Relaxed structures: Pb7S3Se3Te

Biaxial strain was applied to Pb7S3Se3Te in the (0001) plane. Positive strain is tensile. The atoms and the rest of the lattice relaxed, so that the only stress is the imposed one.

Pb7S3Se3Te (R3m), relaxed in PBEsol (VASP):
{"group": "R3m", "cell": {"a": 4.288, "c": 73.498}, "sites": [["Pb", "3a", 0, 0, 0.1442], ["Pb", "3a", 0, 0, 0.282], ["Pb", "3a", 0, 0, 0.4328], ["Pb", "3a", 0, 0, 0.5707], ["Pb", "3a", 0, 0, 0.7179], ["Pb", "3a", 0, 0, 0.8556], ["Pb", "3a", 0, 0, 0.9968], ["S", "3a", 0, 0, 0.4999], ["S", "3a", 0, 0, 0.7883], ["S", "3a", 0, 0, 0.9264], ["Se", "3a", 0, 0, 0.0752], ["Se", "3a", 0, 0, 0.2132], ["Se", "3a", 0, 0, 0.6396], ["Te", "3a", 0, 0, 0.3574]]}

Pb7S3Se3Te (R3m), -2% biaxial strain in the (0001) plane, relaxed in r2SCAN (VASP):
{"group": "R3m", "cell": {"a": 4.256, "c": 75.968}, "sites": [["Pb", "3a", 0, 0, 0.003], ["Pb", "3a", 0, 0, 0.1443], ["Pb", "3a", 0, 0, 0.2822], ["Pb", "3a", 0, 0, 0.4293], ["Pb", "3a", 0, 0, 0.5674], ["Pb", "3a", 0, 0, 0.7178], ["Pb", "3a", 0, 0, 0.8559], ["S", "3a", 0, 0, 0.0735], ["S", "3a", 0, 0, 0.2117], ["S", "3a", 0, 0, 0.5001], ["Se", "3a", 0, 0, 0.3603], ["Se", "3a", 0, 0, 0.7868], ["Se", "3a", 0, 0, 0.9249], ["Te", "3a", 0, 0, 0.6426]]}

Pb7S3Se3Te (R3m), -2% biaxial strain in the (0001) plane, relaxed in PBEsol (VASP):
{"group": "R3m", "cell": {"a": 4.202, "c": 75.103}, "sites": [["Pb", "3a", 0, 0, 0.0031], ["Pb", "3a", 0, 0, 0.1444], ["Pb", "3a", 0, 0, 0.2822], ["Pb", "3a", 0, 0, 0.4293], ["Pb", "3a", 0, 0, 0.5673], ["Pb", "3a", 0, 0, 0.7179], ["Pb", "3a", 0, 0, 0.8559], ["S", "3a", 0, 0, 0.0735], ["S", "3a", 0, 0, 0.2117], ["S", "3a", 0, 0, 0.5001], ["Se", "3a", 0, 0, 0.3604], ["Se", "3a", 0, 0, 0.7868], ["Se", "3a", 0, 0, 0.9249], ["Te", "3a", 0, 0, 0.6426]]}

Pb7S3Se3Te (R3m), -1% biaxial strain in the (0001) plane, relaxed in r2SCAN (VASP):
{"group": "R3m", "cell": {"a": 4.299, "c": 75.196}, "sites": [["Pb", "3a", 0, 0, 0.0031], ["Pb", "3a", 0, 0, 0.1443], ["Pb", "3a", 0, 0, 0.2822], ["Pb", "3a", 0, 0, 0.4293], ["Pb", "3a", 0, 0, 0.5674], ["Pb", "3a", 0, 0, 0.7179], ["Pb", "3a", 0, 0, 0.8559], ["S", "3a", 0, 0, 0.0735], ["S", "3a", 0, 0, 0.2117], ["S", "3a", 0, 0, 0.5001], ["Se", "3a", 0, 0, 0.3603], ["Se", "3a", 0, 0, 0.7868], ["Se", "3a", 0, 0, 0.9249], ["Te", "3a", 0, 0, 0.6426]]}

Pb7S3Se3Te (R3m), -1% biaxial strain in the (0001) plane, relaxed in PBEsol (VASP):
{"group": "R3m", "cell": {"a": 4.245, "c": 74.301}, "sites": [["Pb", "3a", 0, 0, 0.1441], ["Pb", "3a", 0, 0, 0.282], ["Pb", "3a", 0, 0, 0.4327], ["Pb", "3a", 0, 0, 0.5707], ["Pb", "3a", 0, 0, 0.7179], ["Pb", "3a", 0, 0, 0.8556], ["Pb", "3a", 0, 0, 0.9969], ["S", "3a", 0, 0, 0.4999], ["S", "3a", 0, 0, 0.7883], ["S", "3a", 0, 0, 0.9265], ["Se", "3a", 0, 0, 0.0751], ["Se", "3a", 0, 0, 0.2132], ["Se", "3a", 0, 0, 0.6396], ["Te", "3a", 0, 0, 0.3574]]}

Pb7S3Se3Te (R3m), +1% biaxial strain in the (0001) plane, relaxed in r2SCAN (VASP):
{"group": "R3m", "cell": {"a": 4.386, "c": 73.636}, "sites": [["Pb", "3a", 0, 0, 0.0031], ["Pb", "3a", 0, 0, 0.1444], ["Pb", "3a", 0, 0, 0.2821], ["Pb", "3a", 0, 0, 0.4293], ["Pb", "3a", 0, 0, 0.5673], ["Pb", "3a", 0, 0, 0.7179], ["Pb", "3a", 0, 0, 0.8559], ["S", "3a", 0, 0, 0.0736], ["S", "3a", 0, 0, 0.2117], ["S", "3a", 0, 0, 0.5001], ["Se", "3a", 0, 0, 0.3604], ["Se", "3a", 0, 0, 0.7868], ["Se", "3a", 0, 0, 0.9248], ["Te", "3a", 0, 0, 0.6426]]}

Pb7S3Se3Te (R3m), +1% biaxial strain in the (0001) plane, relaxed in PBEsol (VASP):
{"group": "R3m", "cell": {"a": 4.331, "c": 72.687}, "sites": [["Pb", "3a", 0, 0, 0.0032], ["Pb", "3a", 0, 0, 0.1444], ["Pb", "3a", 0, 0, 0.282], ["Pb", "3a", 0, 0, 0.4293], ["Pb", "3a", 0, 0, 0.5671], ["Pb", "3a", 0, 0, 0.7181], ["Pb", "3a", 0, 0, 0.8558], ["S", "3a", 0, 0, 0.0736], ["S", "3a", 0, 0, 0.2116], ["S", "3a", 0, 0, 0.5001], ["Se", "3a", 0, 0, 0.3604], ["Se", "3a", 0, 0, 0.7868], ["Se", "3a", 0, 0, 0.9248], ["Te", "3a", 0, 0, 0.6426]]}

Pb7S3Se3Te (R3m), +2% biaxial strain in the (0001) plane, relaxed in r2SCAN (VASP):
{"group": "R3m", "cell": {"a": 4.43, "c": 72.851}, "sites": [["Pb", "3a", 0, 0, 0.0032], ["Pb", "3a", 0, 0, 0.1444], ["Pb", "3a", 0, 0, 0.2821], ["Pb", "3a", 0, 0, 0.4293], ["Pb", "3a", 0, 0, 0.5672], ["Pb", "3a", 0, 0, 0.718], ["Pb", "3a", 0, 0, 0.8558], ["S", "3a", 0, 0, 0.0736], ["S", "3a", 0, 0, 0.2116], ["S", "3a", 0, 0, 0.5001], ["Se", "3a", 0, 0, 0.3604], ["Se", "3a", 0, 0, 0.7868], ["Se", "3a", 0, 0, 0.9248], ["Te", "3a", 0, 0, 0.6426]]}

Pb7S3Se3Te (R3m), +2% biaxial strain in the (0001) plane, relaxed in PBEsol (VASP):
{"group": "R3m", "cell": {"a": 4.374, "c": 71.867}, "sites": [["Pb", "3a", 0, 0, 0.1442], ["Pb", "3a", 0, 0, 0.2819], ["Pb", "3a", 0, 0, 0.4329], ["Pb", "3a", 0, 0, 0.5707], ["Pb", "3a", 0, 0, 0.718], ["Pb", "3a", 0, 0, 0.8555], ["Pb", "3a", 0, 0, 0.9967], ["S", "3a", 0, 0, 0.4999], ["S", "3a", 0, 0, 0.7884], ["S", "3a", 0, 0, 0.9264], ["Se", "3a", 0, 0, 0.0753], ["Se", "3a", 0, 0, 0.2131], ["Se", "3a", 0, 0, 0.6395], ["Te", "3a", 0, 0, 0.3574]]}

Pb7S3Se3Te (R3m), +2% biaxial strain in the (0001) plane, other dimensions held, relaxed in r2SCAN (VASP):
{"group": "R3m", "cell": {"a": 4.43, "c": 74.418}, "sites": [["Pb", "3a", 0, 0, 0.0031], ["Pb", "3a", 0, 0, 0.1443], ["Pb", "3a", 0, 0, 0.2821], ["Pb", "3a", 0, 0, 0.4293], ["Pb", "3a", 0, 0, 0.5673], ["Pb", "3a", 0, 0, 0.7179], ["Pb", "3a", 0, 0, 0.8559], ["S", "3a", 0, 0, 0.0735], ["S", "3a", 0, 0, 0.2117], ["S", "3a", 0, 0, 0.5001], ["Se", "3a", 0, 0, 0.3604], ["Se", "3a", 0, 0, 0.7868], ["Se", "3a", 0, 0, 0.9249], ["Te", "3a", 0, 0, 0.6426]]}

Pb7S3Se3Te (R3m), +2% biaxial strain in the (0001) plane, other dimensions held, relaxed in PBEsol (VASP):
{"group": "R3m", "cell": {"a": 4.374, "c": 73.497}, "sites": [["Pb", "3a", 0, 0, 0.1442], ["Pb", "3a", 0, 0, 0.282], ["Pb", "3a", 0, 0, 0.4328], ["Pb", "3a", 0, 0, 0.5707], ["Pb", "3a", 0, 0, 0.7179], ["Pb", "3a", 0, 0, 0.8556], ["Pb", "3a", 0, 0, 0.9968], ["S", "3a", 0, 0, 0.4999], ["S", "3a", 0, 0, 0.7883], ["S", "3a", 0, 0, 0.9264], ["Se", "3a", 0, 0, 0.0752], ["Se", "3a", 0, 0, 0.2132], ["Se", "3a", 0, 0, 0.6396], ["Te", "3a", 0, 0, 0.3574]]}
